Relaxed structures: ZrTiGe4O12

One point defect at a time was put into ZrTiGe4O12: Ge vacancy (site 1 of 2); Li interstitial. The perfect cell has 36 atoms. Its lattice was held, and the atoms relaxed.

ZrTiGe4O12 (C2), relaxed in r2SCAN:
{"group": "C2", "cell": {"a": 10.13, "b": 9.107, "c": 5.617, "beta": 109.77}, "sites": [["Ge", "4c", 0.2016, 0.5853, 0.5014], ["Ge", "4c", 0.2049, 0.4177, 0.0093], ["O", "4c", 0.1099, 0.9332, 0.8634], ["O", "4c", 0.1143, 0.0643, 0.3905], ["O", "4c", 0.1308, 0.5161, 0.1974], ["O", "4c", 0.1349, 0.7645, 0.4798], ["O", "4c", 0.1379, 0.485, 0.7028], ["O", "4c", 0.1523, 0.237, 0.9969], ["Ti", "2b", 0, 0.8909, 0.5], ["Zr", "2a", 0, 0.1028, 0]]}

ZrTiGe4O12 (C2), relaxed in PBEsol:
{"group": "C2", "cell": {"a": 10.171, "b": 9.094, "c": 5.616, "beta": 109.63}, "sites": [["Ge", "4c", 0.2035, 0.585, 0.5055], ["Ge", "4c", 0.2065, 0.4182, 0.013], ["O", "4c", 0.1083, 0.9344, 0.8625], ["O", "4c", 0.1125, 0.0631, 0.389], ["O", "4c", 0.1311, 0.5221, 0.1952], ["O", "4c", 0.1353, 0.7647, 0.4859], ["O", "4c", 0.1378, 0.4788, 0.7002], ["O", "4c", 0.1533, 0.2366, 0.0066], ["Ti", "2b", 0, 0.8911, 0.5], ["Zr", "2a", 0, 0.1028, 0]]}

ZrTiGe4O12 (C2), relaxed in r2SCAN+D3(BJ):
{"group": "C2", "cell": {"a": 10.095, "b": 9.074, "c": 5.599, "beta": 109.77}, "sites": [["Ge", "4c", 0.2014, 0.5857, 0.4992], ["Ge", "4c", 0.2047, 0.4174, 0.0071], ["O", "4c", 0.1096, 0.9323, 0.8648], ["O", "4c", 0.114, 0.0655, 0.3923], ["O", "4c", 0.13, 0.5162, 0.1947], ["O", "4c", 0.1355, 0.7656, 0.4784], ["O", "4c", 0.1371, 0.4844, 0.6997], ["O", "4c", 0.1534, 0.2357, 0.9958], ["Ti", "2b", 0, 0.8918, 0.5], ["Zr", "2a", 0, 0.1026, 0]]}

A neutral Ge vacancy (site 1 of 2) in ZrTiGe4O12 (C2), 36-atom cell, spin-polarized, relaxed in r2SCAN:
35
Lattice="3.1556 -4.5537 5.2918 3.1556 4.5537 5.2918 -6.9745 -4.5537 5.2736" pbc="T T T"
Ti -1.094 -1.097 2.824
O -2.472 -2.186 2.995
O 2.193 0.259 4.073
O -0.467 -0.549 4.602
Ge 1.26 -0.626 5.186
O 1.693 -2.315 5.392
O 1.81 -5.028 6.232
O -0.874 -4.059 6.326
O -4.402 -4.862 6.715
O 1.272 -0.013 6.851
O -5.497 -4.379 7.081
O -1.469 0.587 7.382
O 3.456 2.349 7.839
O -4.461 -1.935 7.853
Ti -3.153 -0.98 7.868
Ge 4.196 0.763 7.887
Ge -0.763 -3.71 8.019
Ge 0.168 0.708 7.969
O -1.333 -2.047 8.233
O 0.892 -3.938 8.594
O -1.804 -4.76 8.914
O 3.282 -0.134 9.066
O 0.211 -0.061 9.538
O -2.704 -0.726 9.835
Ge -1.034 -1.217 9.932
O -2.278 -6.951 10.421
Zr -3.79 -8.139 10.476
Ge -1.726 -5.324 10.56
Zr 1.332 -3.591 10.683
Ge 3.336 -0.59 10.737
O -0.381 -2.553 10.769
O 2.729 -2.2 10.764
O -0.081 -5.191 11.199
O -2.857 -4.412 11.544
O -1.099 -3.834 13.735

A neutral Ge vacancy (site 1 of 2) in ZrTiGe4O12 (C2), 36-atom cell, spin-polarized, relaxed in PBEsol:
35
Lattice="3.179 -4.5471 5.3013 3.179 4.5471 5.3013 -6.9921 -4.5471 5.2628" pbc="T T T"
O 0.299 -2.192 2.586
Ti -1.105 -1.094 2.834
O -2.482 -2.183 2.969
O 2.187 0.286 4.05
O -0.487 -0.543 4.605
Ge 1.269 -0.617 5.157
O 1.692 -2.327 5.349
O 1.851 -5.012 6.254
O -0.867 -4.052 6.333
O -4.381 -4.871 6.698
O 1.305 -0.057 6.856
O -5.463 -4.383 7.075
O -1.472 0.572 7.373
O -4.48 -1.893 7.827
Ti -3.145 -0.963 7.868
Ge 0.18 0.694 7.945
Ge 4.245 0.769 7.926
Ge -0.754 -3.721 8.041
O -1.348 -2.05 8.227
O 0.917 -3.935 8.607
O -1.799 -4.795 8.922
O 3.325 -0.174 9.078
O 0.233 -0.05 9.54
O -2.703 -0.715 9.837
Ge -1.022 -1.216 9.919
Zr -3.8 -8.125 10.474
O -2.297 -6.935 10.479
Ge -1.707 -5.308 10.599
Zr 1.363 -3.584 10.686
O -0.356 -2.56 10.755
O 2.769 -2.21 10.8
Ge 3.389 -0.594 10.769
O -0.042 -5.177 11.213
O -2.841 -4.34 11.541
O -1.05 -3.815 13.745

A neutral Ge vacancy (site 1 of 2) in ZrTiGe4O12 (C2), 36-atom cell, spin-polarized, relaxed in r2SCAN+D3(BJ):
35
Lattice="3.1447 -4.5368 5.275 3.1447 4.5368 5.275 -6.9508 -4.5368 5.2571" pbc="T T T"
Ti -1.085 -1.087 2.815
O -2.468 -2.165 3.006
O 2.188 0.289 4.064
O -0.456 -0.543 4.592
Ge 1.265 -0.608 5.181
O 1.701 -2.292 5.383
O 1.803 -5.007 6.209
O -0.87 -4.024 6.291
O -4.402 -4.853 6.702
O 1.275 0.006 6.843
O -5.498 -4.355 7.06
O -1.471 0.59 7.375
O -4.465 -1.931 7.812
Ti -3.148 -0.986 7.844
Ge 4.178 0.748 7.845
O 3.445 2.336 7.804
Ge -0.756 -3.688 7.985
Ge 0.163 0.712 7.963
O -1.324 -2.031 8.208
O 0.899 -3.91 8.563
O -1.794 -4.749 8.868
O 3.261 -0.146 9.021
O 0.21 -0.062 9.529
O -2.716 -0.748 9.813
Ge -1.04 -1.212 9.922
Zr -3.772 -8.112 10.444
O -2.241 -6.949 10.359
Ge -1.708 -5.319 10.51
Zr 1.327 -3.578 10.656
O -0.393 -2.556 10.749
O 2.725 -2.194 10.742
Ge 3.322 -0.584 10.695
O -0.067 -5.189 11.157
O -2.852 -4.413 11.487
O -1.098 -3.825 13.686

A neutral Li interstitial in ZrTiGe4O12 (C2), 36-atom cell, spin-polarized, relaxed in r2SCAN:
37
Lattice="3.1556 -4.5537 5.2918 3.1556 4.5537 5.2918 -6.9745 -4.5537 5.2736" pbc="T T T"
O 0.406 0.669 1.993
Ti -0.993 -0.906 2.612
O -2.44 -2.085 2.731
O 2.174 0.43 4.253
O -0.482 -0.562 4.558
O 1.736 -2.262 5.172
Ge 1.138 -0.646 5.204
Li 3.11 1.866 5.499
O -0.882 -4.331 6.231
O -3.867 -4.629 6.827
O 1.275 0.003 6.807
O -1.46 0.593 7.291
O 3.655 2.401 7.412
Ge -4.92 -3.671 7.827
O -1.461 -2.131 7.772
Ti -2.815 -0.929 7.83
Ge 4.306 0.853 7.827
Ge -0.813 -3.756 7.859
Ge 0.186 0.827 7.909
O -4.271 -2.052 7.967
O 0.827 -3.865 8.469
O -1.847 -4.683 8.914
O 3.237 -0.005 8.904
O 0.309 0.082 9.471
O -2.452 -0.66 9.829
O 2.784 -2.317 10.43
Zr -3.796 -8.155 10.477
O -2.168 -7.003 10.457
Ge -1.684 -5.351 10.513
Zr 1.276 -3.573 10.51
Ge -0.808 -0.747 10.511
Ge 3.342 -0.688 10.496
O -0.319 -2.394 10.64
O 5.014 -0.669 11.074
O -0.067 -5.168 11.195
O -2.801 -4.418 11.487
O -1.012 -3.919 13.692

A neutral Li interstitial in ZrTiGe4O12 (C2), 36-atom cell, spin-polarized, relaxed in PBEsol:
37
Lattice="3.179 -4.5471 5.3013 3.179 4.5471 5.3013 -6.9921 -4.5471 5.2628" pbc="T T T"
O 0.388 0.65 1.998
Ti -0.976 -0.913 2.602
O -2.39 -2.084 2.681
O 2.191 0.438 4.265
O -0.488 -0.578 4.51
O 1.725 -2.295 5.136
Ge 1.144 -0.662 5.184
Li 3.193 1.876 5.453
O -0.892 -4.316 6.222
O -3.883 -4.668 6.847
O 1.28 -0.08 6.826
O -1.46 0.613 7.267
O 3.644 2.416 7.5
Ge -4.937 -3.648 7.81
O -1.428 -2.116 7.801
Ti -2.802 -0.916 7.822
Ge -0.792 -3.749 7.868
Ge 0.192 0.821 7.88
Ge 4.349 0.854 7.884
O -4.305 -2.028 7.974
O 0.873 -3.903 8.455
O -1.833 -4.719 8.9
O 3.273 -0.081 8.903
O 0.302 0.186 9.502
O -2.476 -0.673 9.863
Zr -3.789 -8.144 10.484
O -2.195 -6.971 10.527
Ge -1.667 -5.319 10.536
Zr 1.3 -3.577 10.505
O 2.841 -2.354 10.475
Ge -0.805 -0.724 10.503
Ge 3.381 -0.706 10.534
O -0.256 -2.371 10.579
O 5.055 -0.651 11.148
O -0.031 -5.151 11.19
O -2.768 -4.305 11.475
O -0.969 -3.897 13.711

A neutral Li interstitial in ZrTiGe4O12 (C2), 36-atom cell, spin-polarized, relaxed in r2SCAN+D3(BJ):
37
Lattice="3.1447 -4.5368 5.275 3.1447 4.5368 5.275 -6.9508 -4.5368 5.2571" pbc="T T T"
O 0.395 0.674 1.995
Ti -0.986 -0.899 2.602
O -2.433 -2.071 2.735
O 2.169 0.435 4.251
O -0.482 -0.568 4.546
O 1.724 -2.257 5.161
Ge 1.136 -0.641 5.197
Li 3.119 1.901 5.454
O -0.885 -4.313 6.198
O -3.854 -4.616 6.821
O 1.27 -0.004 6.802
O -1.46 0.604 7.277
O 3.648 2.403 7.383
O -1.45 -2.119 7.745
Ge -4.908 -3.65 7.81
Ge -0.809 -3.743 7.825
Ti -2.804 -0.919 7.803
Ge 4.295 0.853 7.791
Ge 0.184 0.826 7.897
O -4.274 -2.031 7.95
O 0.829 -3.845 8.434
O -1.843 -4.678 8.871
O 3.224 -0.004 8.864
O 0.308 0.072 9.453
O -2.457 -0.678 9.813
Zr -3.784 -8.127 10.444
O -2.146 -6.993 10.42
O 2.783 -2.318 10.392
Ge -1.676 -5.338 10.471
Zr 1.27 -3.563 10.476
Ge -0.813 -0.751 10.492
Ge 3.331 -0.687 10.453
O -0.332 -2.399 10.617
O 4.998 -0.676 11.038
O -0.06 -5.161 11.15
O -2.793 -4.402 11.438
O -1.002 -3.892 13.641
